Relaxed structures: SnGe

Hydrostatic pressure was applied to SnGe. The atoms and the lattice relaxed at each pressure.

SnGe (P3m1), relaxed in r2SCAN-L (VASP):
{"group": "P3m1", "cell": {"a": 4.361, "c": 10.744}, "sites": [["Ge", "1a", 0, 0, 0.4935], ["Ge", "1b", "1/3", "2/3", 0.0959], ["Ge", "1c", "2/3", "1/3", 0.1615], ["Sn", "1a", 0, 0, 0.7407], ["Sn", "1b", "1/3", "2/3", 0.8478], ["Sn", "1c", "2/3", "1/3", 0.4107]]}

SnGe (P3m1), relaxed in HSE06 (our DFT code):
{"group": "P3m1", "cell": {"a": 4.338, "c": 10.679}, "sites": [["Ge", "1a", 0, 0, 0.4943], ["Ge", "1b", "1/3", "2/3", 0.0942], ["Ge", "1c", "2/3", "1/3", 0.1621], ["Sn", "1a", 0, 0, 0.7416], ["Sn", "1b", "1/3", "2/3", 0.846], ["Sn", "1c", "2/3", "1/3", 0.4117]]}

SnGe (P3m1), relaxed in HSE12s (our DFT code):
{"group": "P3m1", "cell": {"a": 4.334, "c": 10.668}, "sites": [["Ge", "1a", 0, 0, 0.4944], ["Ge", "1b", "1/3", "2/3", 0.0942], ["Ge", "1c", "2/3", "1/3", 0.1621], ["Sn", "1a", 0, 0, 0.7416], ["Sn", "1b", "1/3", "2/3", 0.846], ["Sn", "1c", "2/3", "1/3", 0.4117]]}

SnGe (P3m1), relaxed in LDA (CP2K):
{"group": "P3m1", "cell": {"a": 4.256, "c": 10.491}, "sites": [["Ge", "1a", 0, 0, 0.4943], ["Ge", "1b", "1/3", "2/3", 0.0945], ["Ge", "1c", "2/3", "1/3", 0.1619], ["Sn", "1a", 0, 0, 0.742], ["Sn", "1b", "1/3", "2/3", 0.8463], ["Sn", "1c", "2/3", "1/3", 0.411]]}

SnGe (P3m1), at 1.5 GPa, relaxed in r2SCAN (our DFT code):
{"group": "P3m1", "cell": {"a": 4.296, "c": 10.617}, "sites": [["Ge", "1a", 0, 0, 0.4938], ["Ge", "1b", "1/3", "2/3", 0.0955], ["Ge", "1c", "2/3", "1/3", 0.1617], ["Sn", "1a", 0, 0, 0.7403], ["Sn", "1b", "1/3", "2/3", 0.848], ["Sn", "1c", "2/3", "1/3", 0.4107]]}

SnGe (P3m1), at 1.5 GPa, relaxed in PBEsol (our DFT code):
{"group": "P3m1", "cell": {"a": 4.273, "c": 10.629}, "sites": [["Ge", "1a", 0, 0, 0.4935], ["Ge", "1b", "1/3", "2/3", 0.0968], ["Ge", "1c", "2/3", "1/3", 0.1613], ["Sn", "1a", 0, 0, 0.7391], ["Sn", "1b", "1/3", "2/3", 0.8499], ["Sn", "1c", "2/3", "1/3", 0.4095]]}

SnGe (P3m1), at 1.5 GPa, relaxed in r2SCAN-L (VASP):
{"group": "P3m1", "cell": {"a": 4.305, "c": 10.629}, "sites": [["Ge", "1a", 0, 0, 0.4933], ["Ge", "1b", "1/3", "2/3", 0.0965], ["Ge", "1c", "2/3", "1/3", 0.1613], ["Sn", "1a", 0, 0, 0.74], ["Sn", "1b", "1/3", "2/3", 0.8485], ["Sn", "1c", "2/3", "1/3", 0.4104]]}

SnGe (P3m1), at 1.5 GPa, relaxed in HSE06 (our DFT code):
{"group": "P3m1", "cell": {"a": 4.298, "c": 10.593}, "sites": [["Ge", "1a", 0, 0, 0.4941], ["Ge", "1b", "1/3", "2/3", 0.0947], ["Ge", "1c", "2/3", "1/3", 0.1619], ["Sn", "1a", 0, 0, 0.7412], ["Sn", "1b", "1/3", "2/3", 0.8467], ["Sn", "1c", "2/3", "1/3", 0.4114]]}

SnGe (P3m1), at 1.5 GPa, relaxed in LDA (CP2K):
{"group": "P3m1", "cell": {"a": 4.217, "c": 10.407}, "sites": [["Ge", "1a", 0, 0, 0.4942], ["Ge", "1b", "1/3", "2/3", 0.095], ["Ge", "1c", "2/3", "1/3", 0.1617], ["Sn", "1a", 0, 0, 0.7417], ["Sn", "1b", "1/3", "2/3", 0.8468], ["Sn", "1c", "2/3", "1/3", 0.4108]]}

SnGe (P3m1), at 3 GPa, relaxed in r2SCAN (our DFT code):
{"group": "P3m1", "cell": {"a": 4.259, "c": 10.541}, "sites": [["Ge", "1a", 0, 0, 0.4937], ["Ge", "1b", "1/3", "2/3", 0.096], ["Ge", "1c", "2/3", "1/3", 0.1615], ["Sn", "1a", 0, 0, 0.74], ["Sn", "1b", "1/3", "2/3", 0.8485], ["Sn", "1c", "2/3", "1/3", 0.4104]]}

SnGe (P3m1), at 3 GPa, relaxed in PBEsol (our DFT code):
{"group": "P3m1", "cell": {"a": 4.235, "c": 10.553}, "sites": [["Ge", "1a", 0, 0, 0.4933], ["Ge", "1b", "1/3", "2/3", 0.0973], ["Ge", "1c", "2/3", "1/3", 0.1611], ["Sn", "1a", 0, 0, 0.7388], ["Sn", "1b", "1/3", "2/3", 0.8505], ["Sn", "1c", "2/3", "1/3", 0.4091]]}

SnGe (P3m1), at 3 GPa, relaxed in HSE06 (our DFT code):
{"group": "P3m1", "cell": {"a": 4.262, "c": 10.518}, "sites": [["Ge", "1a", 0, 0, 0.4939], ["Ge", "1b", "1/3", "2/3", 0.0952], ["Ge", "1c", "2/3", "1/3", 0.1617], ["Sn", "1a", 0, 0, 0.7408], ["Sn", "1b", "1/3", "2/3", 0.8473], ["Sn", "1c", "2/3", "1/3", 0.4111]]}

SnGe (P3m1), at 3 GPa, relaxed in LDA (CP2K):
{"group": "P3m1", "cell": {"a": 4.183, "c": 10.333}, "sites": [["Ge", "1a", 0, 0, 0.494], ["Ge", "1b", "1/3", "2/3", 0.0953], ["Ge", "1c", "2/3", "1/3", 0.1615], ["Sn", "1a", 0, 0, 0.7414], ["Sn", "1b", "1/3", "2/3", 0.8473], ["Sn", "1c", "2/3", "1/3", 0.4105]]}

SnGe (P3m1), at 4.5 GPa, relaxed in r2SCAN (our DFT code):
{"group": "P3m1", "cell": {"a": 4.226, "c": 10.475}, "sites": [["Ge", "1a", 0, 0, 0.4935], ["Ge", "1b", "1/3", "2/3", 0.0963], ["Ge", "1c", "2/3", "1/3", 0.1613], ["Sn", "1a", 0, 0, 0.7396], ["Sn", "1b", "1/3", "2/3", 0.8491], ["Sn", "1c", "2/3", "1/3", 0.4101]]}

SnGe (P3m1), at 4.5 GPa, relaxed in PBEsol (our DFT code):
{"group": "P3m1", "cell": {"a": 4.2, "c": 10.488}, "sites": [["Ge", "1a", 0, 0, 0.4932], ["Ge", "1b", "1/3", "2/3", 0.0977], ["Ge", "1c", "2/3", "1/3", 0.1609], ["Sn", "1a", 0, 0, 0.7384], ["Sn", "1b", "1/3", "2/3", 0.8512], ["Sn", "1c", "2/3", "1/3", 0.4087]]}

SnGe (P3m1), at 4.5 GPa, relaxed in r2SCAN-L (VASP):
{"group": "P3m1", "cell": {"a": 4.228, "c": 10.495}, "sites": [["Ge", "1a", 0, 0, 0.4932], ["Ge", "1b", "1/3", "2/3", 0.0969], ["Ge", "1c", "2/3", "1/3", 0.1613], ["Sn", "1a", 0, 0, 0.7392], ["Sn", "1b", "1/3", "2/3", 0.8497], ["Sn", "1c", "2/3", "1/3", 0.4098]]}

SnGe (P3m1), at 4.5 GPa, relaxed in HSE06 (our DFT code):
{"group": "P3m1", "cell": {"a": 4.229, "c": 10.451}, "sites": [["Ge", "1a", 0, 0, 0.4938], ["Ge", "1b", "1/3", "2/3", 0.0957], ["Ge", "1c", "2/3", "1/3", 0.1615], ["Sn", "1a", 0, 0, 0.7405], ["Sn", "1b", "1/3", "2/3", 0.8479], ["Sn", "1c", "2/3", "1/3", 0.4108]]}

SnGe (P3m1), at 4.5 GPa, relaxed in HSE12s (our DFT code):
{"group": "P3m1", "cell": {"a": 4.227, "c": 10.445}, "sites": [["Ge", "1a", 0, 0, 0.4938], ["Ge", "1b", "1/3", "2/3", 0.0956], ["Ge", "1c", "2/3", "1/3", 0.1615], ["Sn", "1a", 0, 0, 0.7405], ["Sn", "1b", "1/3", "2/3", 0.8478], ["Sn", "1c", "2/3", "1/3", 0.4108]]}

SnGe (P3m1), at 4.5 GPa, relaxed in LDA (CP2K):
{"group": "P3m1", "cell": {"a": 4.152, "c": 10.266}, "sites": [["Ge", "1a", 0, 0, 0.4939], ["Ge", "1b", "1/3", "2/3", 0.0957], ["Ge", "1c", "2/3", "1/3", 0.1613], ["Sn", "1a", 0, 0, 0.7411], ["Sn", "1b", "1/3", "2/3", 0.8478], ["Sn", "1c", "2/3", "1/3", 0.4103]]}
